Relaxed structures from a DFT study of Ru on B's site in BP (F-43m)

They can include metastable forms, forms that only their symmetry keeps from distorting, and reference structures, such as a clean host or a free molecule. Many lattices were held, and may come from another functional.

A supercell with the defect (31 B, 32 P and 1 Ru atoms, charge +1), relaxed in r2SCAN:
64
Lattice="0 9.0641 0 -9.0641 0 0 0 0 9.0641" pbc="T T T"
B -4.532 0 0.002
Ru 0 0 0.002
B -2.298 2.298 0.009
B -4.532 4.532 0.002
B 0 4.532 0.002
B -6.766 6.766 0.009
P -3.405 1.132 1.133
P -5.647 3.417 1.14
P -1.131 3.406 1.133
P -3.417 5.647 1.14
P -7.932 5.659 1.133
P -5.658 7.933 1.133
P -7.805 1.259 1.26
P -1.259 7.805 1.26
B -2.298 0.008 2.3
B -4.529 2.267 2.268
B -0.008 2.298 2.3
B -6.797 4.535 2.268
B -2.267 4.53 2.268
B -9.056 6.766 2.3
B -4.534 6.797 2.268
B -6.766 9.056 2.3
P -5.647 1.138 3.418
P -1.131 1.132 3.407
P -7.926 3.417 3.418
P -3.399 3.399 3.4
P -1.138 5.647 3.418
P -5.665 5.666 3.4
P -7.933 7.933 3.407
P -3.417 7.926 3.418
B -4.532 0 4.534
B 0 0 4.534
B -6.797 2.267 4.536
B -2.267 2.267 4.531
B -4.532 4.532 4.534
B 0 4.532 4.534
B -6.797 6.797 4.531
B -2.267 6.797 4.536
P -3.417 1.138 5.649
P -1.138 3.417 5.649
P -7.926 5.647 5.649
P -5.647 7.926 5.649
P -7.932 1.132 5.66
P -5.665 3.399 5.667
P -3.399 5.666 5.667
P -1.131 7.933 5.66
B -6.766 0.008 6.767
B -9.056 2.298 6.767
B -4.534 2.267 6.799
B -6.797 4.53 6.799
B -2.267 4.535 6.799
B -4.53 6.797 6.799
B -0.008 6.766 6.767
B -2.298 9.056 6.767
P -1.259 1.259 7.807
P -7.805 7.805 7.807
P -5.658 1.132 7.934
P -7.933 3.406 7.934
P -3.417 3.417 7.928
P -5.647 5.648 7.928
P -1.131 5.659 7.934
P -3.406 7.933 7.934
B -6.766 2.298 9.058
B -2.298 6.766 9.058

A supercell with the defect (107 B, 108 P and 1 Ru atoms, charge +1), relaxed in r2SCAN:
216
Lattice="0 13.5962 0 -13.5962 0 0 0 0 13.5962" pbc="T T T"
B -9.058 0 0
B -4.538 0 0
Ru 0 0 0
B -6.798 2.268 0
B -2.303 2.303 0.007
B -4.546 4.546 0.002
B 0 4.538 0
B -11.328 6.798 0
B -6.798 6.798 0
B -2.268 6.798 0
B -9.05 9.05 0.002
B 0 9.058 0
B -11.293 11.294 0.007
B -6.798 11.328 0
P -7.928 1.134 1.135
P -3.411 1.132 1.132
P -10.17 3.426 1.14
P -5.668 3.402 1.134
P -1.132 3.41 1.132
P -12.462 5.668 1.135
P -7.925 5.671 1.135
P -3.402 5.668 1.134
P -10.194 7.928 1.134
P -5.671 7.925 1.135
P -1.135 7.927 1.135
P -12.464 10.185 1.132
P -7.928 10.194 1.134
P -3.426 10.17 1.14
P -10.186 12.464 1.132
P -5.669 12.462 1.135
P -12.335 1.261 1.261
P -1.261 12.335 1.261
B -6.798 0 2.268
B -2.303 0.007 2.303
B -9.056 2.27 2.269
B -4.536 2.268 2.267
B -0.007 2.303 2.303
B -11.326 4.54 2.269
B -6.797 4.535 2.268
B -2.267 4.536 2.267
B -9.061 6.799 2.268
B -4.534 6.798 2.268
B 0 6.798 2.268
B -11.328 9.061 2.267
B -6.799 9.062 2.268
B -2.269 9.056 2.269
B -13.589 11.294 2.303
B -9.06 11.329 2.267
B -4.54 11.327 2.269
B -11.293 13.589 2.303
P -10.17 1.14 3.426
P -5.668 1.134 3.402
P -1.132 1.132 3.411
P -12.457 3.426 3.426
P -7.927 3.403 3.403
P -3.399 3.399 3.399
P -10.193 5.669 3.403
P -5.665 5.665 3.401
P -1.134 5.668 3.402
P -12.463 7.928 3.402
P -7.931 7.931 3.401
P -3.403 7.927 3.403
P -10.198 10.197 3.399
P -5.67 10.193 3.403
P -1.14 10.17 3.426
P -12.464 12.464 3.411
P -7.928 12.462 3.402
P -3.426 12.456 3.426
B -4.546 0.003 4.546
B 0 0 4.538
B -11.326 2.27 4.54
B -6.797 2.268 4.534
B -2.267 2.268 4.536
B -9.063 4.534 4.533
B -4.532 4.532 4.532
B -0.002 4.546 4.546
B -11.328 6.799 4.534
B -6.798 6.798 4.533
B -2.268 6.798 4.534
B -13.594 9.05 4.546
B -9.064 9.064 4.532
B -4.533 9.063 4.533
B -11.328 11.329 4.536
B -6.799 11.329 4.534
B -2.269 11.327 4.54
B -9.05 13.594 4.546
P -12.462 1.134 5.669
P -7.925 1.135 5.671
P -3.402 1.134 5.668
P -10.193 3.403 5.67
P -5.665 3.401 5.665
P -1.134 3.402 5.668
P -12.461 5.671 5.671
P -7.93 5.666 5.666
P -3.401 5.665 5.665
P -10.196 7.931 5.665
P -5.666 7.93 5.666
P -1.135 7.925 5.671
P -12.463 10.194 5.668
P -7.931 10.195 5.665
P -3.403 10.193 5.67
P -10.194 12.462 5.668
P -5.671 12.461 5.671
P -1.135 12.462 5.669
B -11.328 0 6.798
B -6.798 0 6.798
B -2.268 0 6.798
B -9.061 2.268 6.799
B -4.534 2.268 6.797
B 0 2.268 6.798
B -11.328 4.535 6.799
B -6.798 4.533 6.798
B -2.268 4.535 6.797
B -9.063 6.798 6.798
B -4.533 6.798 6.798
B 0 6.798 6.798
B -11.328 9.062 6.797
B -6.798 9.064 6.798
B -2.268 9.062 6.799
B -9.061 11.329 6.797
B -4.534 11.329 6.799
B 0 11.328 6.798
P -10.194 1.134 7.928
P -5.671 1.135 7.925
P -1.135 1.134 7.928
P -12.463 3.402 7.928
P -7.931 3.401 7.931
P -3.403 3.403 7.927
P -10.196 5.665 7.931
P -5.666 5.666 7.93
P -1.135 5.671 7.925
P -12.461 7.925 7.925
P -7.93 7.93 7.93
P -3.401 7.931 7.931
P -10.193 10.193 7.927
P -5.665 10.195 7.931
P -1.134 10.194 7.928
P -12.462 12.462 7.928
P -7.925 12.461 7.925
P -3.402 12.462 7.928
B -9.05 0.003 9.05
B -13.594 4.546 9.05
B -0.002 9.05 9.05
B -4.546 13.594 9.05
B 0 0 9.058
B -11.328 2.268 9.06
B -6.799 2.268 9.061
B -2.269 2.27 9.056
B -9.064 4.532 9.064
B -4.533 4.534 9.063
B -11.328 6.798 9.061
B -6.798 6.798 9.063
B -2.268 6.799 9.061
B -9.063 9.063 9.063
B -4.532 9.064 9.064
B -11.326 11.327 9.056
B -6.797 11.329 9.061
B -2.267 11.329 9.06
P -12.464 1.132 10.186
P -7.928 1.134 10.194
P -3.426 1.14 10.17
P -10.198 3.399 10.198
P -5.67 3.403 10.193
P -1.14 3.426 10.17
P -12.463 5.668 10.194
P -7.931 5.665 10.196
P -3.403 5.669 10.193
P -10.193 7.927 10.193
P -5.665 7.931 10.196
P -1.134 7.928 10.194
P -12.457 10.17 10.17
P -7.927 10.193 10.193
P -3.399 10.197 10.198
P -10.17 12.456 10.17
P -5.668 12.462 10.194
P -1.132 12.464 10.186
B -11.293 0.007 11.293
B -6.798 0 11.328
B -13.589 2.303 11.293
B -9.06 2.268 11.328
B -4.54 2.27 11.326
B -11.328 4.536 11.328
B -6.799 4.535 11.328
B -2.269 4.54 11.326
B -9.061 6.798 11.328
B -4.534 6.799 11.328
B 0 6.798 11.328
B -11.326 9.056 11.326
B -6.797 9.062 11.328
B -2.267 9.061 11.328
B -9.056 11.327 11.326
B -4.536 11.329 11.328
B -0.007 11.294 11.293
B -2.303 13.589 11.293
P -1.261 1.261 12.335
P -12.335 12.335 12.335
P -10.186 1.132 12.464
P -5.669 1.134 12.462
P -12.464 3.41 12.464
P -7.928 3.402 12.463
P -3.426 3.426 12.457
P -10.194 5.668 12.463
P -5.671 5.671 12.461
P -1.135 5.668 12.462
P -12.462 7.927 12.462
P -7.925 7.925 12.461
P -3.402 7.928 12.463
P -10.17 10.17 12.457
P -5.668 10.194 12.463
P -1.132 10.185 12.464
P -7.928 12.462 12.462
P -3.411 12.464 12.464
B -11.293 2.303 13.589
B -9.05 4.546 13.594
B -4.546 9.05 13.594
B -2.303 11.294 13.589

A supercell with the defect (31 B, 32 P and 1 Ru atoms, charge +1), relaxed in HSE06 with r2SCAN's correction to the forces for the k-mesh:
64
Lattice="0 9.0329 0 -9.0329 0 0 0 0 9.0329" pbc="T T T"
B -2.289 2.291 0.008
B -6.741 6.744 0.008
P -3.395 1.126 1.129
P -5.629 3.404 1.135
P -1.129 3.393 1.129
P -7.907 5.638 1.129
P -3.406 5.627 1.135
P -5.64 7.904 1.129
P -7.778 1.255 1.257
P -1.255 7.777 1.255
B -2.289 0.009 2.289
B -4.513 2.26 2.258
B -0.008 2.291 2.289
B -6.773 4.52 2.258
B -2.258 4.516 2.258
B -9.023 6.744 2.289
B -4.517 6.775 2.258
B -6.741 9.025 2.289
P -5.63 1.133 3.406
P -1.129 1.126 3.395
P -7.9 3.403 3.406
P -3.389 3.385 3.389
P -5.647 5.644 3.389
P -1.135 5.627 3.406
P -7.907 7.904 3.395
P -3.406 7.898 3.406
B -9.032 0.001 4.515
B -4.515 0.001 4.515
B -6.773 2.26 4.517
B -2.258 2.26 4.513
B -9.032 4.518 4.515
B -4.515 4.518 4.515
B -6.773 6.775 4.513
B -2.258 6.775 4.517
P -7.907 1.126 5.64
P -3.406 1.133 5.63
P -5.647 3.386 5.647
P -1.135 3.404 5.629
P -7.9 5.627 5.63
P -3.389 5.644 5.647
P -5.629 7.898 5.629
P -1.129 7.904 5.64
B -6.741 0.01 6.741
B -9.023 2.292 6.741
B -0.008 6.744 6.741
B -2.289 9.025 6.741
B -4.517 2.26 6.773
B -6.773 4.516 6.773
B -2.258 4.52 6.773
B -4.513 6.775 6.773
P -1.257 1.255 7.778
P -7.778 7.776 7.778
P -5.64 1.126 7.907
P -7.907 3.393 7.907
P -3.406 3.403 7.9
P -5.63 5.627 7.9
P -1.129 5.638 7.907
P -3.395 7.904 7.907
Ru -9.03 0.003 9.03
B -4.515 0.001 9.032
B -6.741 2.292 9.023
B -9.032 4.518 9.032
B -4.515 4.518 9.032
B -2.289 6.744 9.023

A supercell with the defect (31 B, 32 P and 1 Ru atoms, charge +1), relaxed in PBEsol with r2SCAN's correction to the forces for the k-mesh:
64
Lattice="0 9.0421 0 -9.0421 0 0 0 0 9.0421" pbc="T T T"
B -2.291 2.294 0.008
B -6.748 6.751 0.008
Ru -0.001 9.041 0.002
P -3.398 1.127 1.13
P -5.635 3.407 1.138
P -1.13 3.396 1.13
P -7.915 5.644 1.13
P -3.41 5.632 1.137
P -5.646 7.913 1.13
P -7.787 1.255 1.256
P -1.26 7.783 1.26
B -2.291 0.011 2.291
B -4.517 2.262 2.259
B -0.008 2.294 2.291
B -6.78 4.525 2.259
B -2.259 4.52 2.259
B -9.031 6.751 2.291
B -4.522 6.783 2.259
B -6.748 9.034 2.291
P -5.635 1.135 3.41
P -1.13 1.127 3.398
P -7.907 3.407 3.41
P -3.392 3.389 3.392
P -1.137 5.632 3.41
P -5.653 5.651 3.392
P -7.915 7.912 3.398
P -3.41 7.905 3.41
B -9.041 0.001 4.52
B -4.52 0.001 4.52
B -6.78 2.262 4.522
B -2.259 2.262 4.517
B -9.041 4.522 4.52
B -4.52 4.522 4.52
B -6.78 6.783 4.517
B -2.259 6.783 4.522
P -7.915 1.127 5.646
P -3.41 1.135 5.635
P -1.137 3.407 5.635
P -7.907 5.632 5.635
P -5.635 7.905 5.635
P -1.13 7.913 5.646
P -5.653 3.389 5.653
P -3.392 5.65 5.653
B -6.748 0.011 6.748
B -9.031 2.294 6.748
B -0.008 6.751 6.748
B -2.291 9.034 6.748
B -4.522 2.262 6.78
B -6.78 4.52 6.78
B -2.259 4.525 6.78
B -4.517 6.783 6.78
P -1.256 1.255 7.787
P -7.788 7.786 7.787
P -5.646 1.127 7.915
P -7.915 3.396 7.915
P -3.41 3.407 7.907
P -5.635 5.632 7.907
P -1.13 5.644 7.915
P -3.398 7.913 7.915
B -4.52 0.001 9.041
B -6.748 2.294 9.031
B -9.041 4.522 9.041
B -4.52 4.522 9.041
B -2.291 6.751 9.031
